Orthorhombic MoPt3NiSi7 from first principles

MoPt3NiSi7 was modelled from MoCo3NiSi7 (Pmm2; itself made from CoSi2 by substitution) by replacing Co by Pt.

The geometry is from r2SCAN (VASP, 450 eV cutoff) under symmetry constraints. Values from PBEsol (VASP), the machine-learned potential PET-OMat-S and optPBE-vdW (VASP) follow a separate relaxation.

Computing times, on virtual CPUs of a shared Intel Xeon server
Method | k-points | One run
r2SCAN (VASP) | 9×4×6 | not given
r2SCAN (GPAW) | 9×4×6 | 7.4 min on 8 CPUs
PBEsol (VASP) | 9×4×6 | not given
optPBE-vdW (VASP) | 9×4×6 | not given
MS2 (VASP) | 9×4×6 | not given
PET-OMat-S | n/a | under 1 s on 1 CPU
One run is the wall time to compute the 12-atom cell from scratch, at fixed geometry with those k-points, plus any analysis of its bands, orbitals and charges, which differs between methods.

The properties listed below are for a state with no moment on Ni. optPBE-vdW is a nonlocal van der Waals functional whose exchange was fitted to molecular dimers. The density of states is a broadened average over interpolated bands, and can be 20% or more from the value at the Fermi level itself.

Property | r2SCAN | PBEsol | PET-OMat-S | optPBE-vdW
Formation energy (eV/atom) | −0.321 | −0.393 | −0.338 | −0.234
Volume per atom (Å³) | 15.54 | 15.44 | 15.83 | 16.15
Bulk modulus (GPa) | n/a | n/a | 152 | n/a
Density of states within 0.4 eV of E_F (states/eV per atom) | 0.48 | 0.50 | n/a | 0.51

It has no band gap in r2SCAN.

At 0 K, PET-OMat-S finds no imaginary vibration in a supercell of 48 atoms.

The crystal is orthorhombic (Pmm2). Its primitive cell in JSON:
{"lattice_angstrom": [[3.9263, 0.0, 0.0], [0.0, 8.2657, 0.0], [0.0, 0.0, 5.7465]], "species": ["Si", "Si", "Si", "Si", "Si", "Si", "Si", "Pt", "Pt", "Pt", "Ni", "Mo"], "fractional": [[0.5, 0.7737, 0.7273], [0.5, 0.751, 0.2683], [0.0, 0.0, 0.2519], [0.5, 0.2263, 0.7273], [0.5, 0.249, 0.2683], [0.0, 0.5, 0.2486], [0.0, 0.5, 0.7744], [0.0, 0.7472, 0.0081], [0.0, 0.2528, 0.0081], [0.5, 0.5, 0.5173], [0.5, 0.0, 0.4688], [0.0, 0.0, 0.7316]]}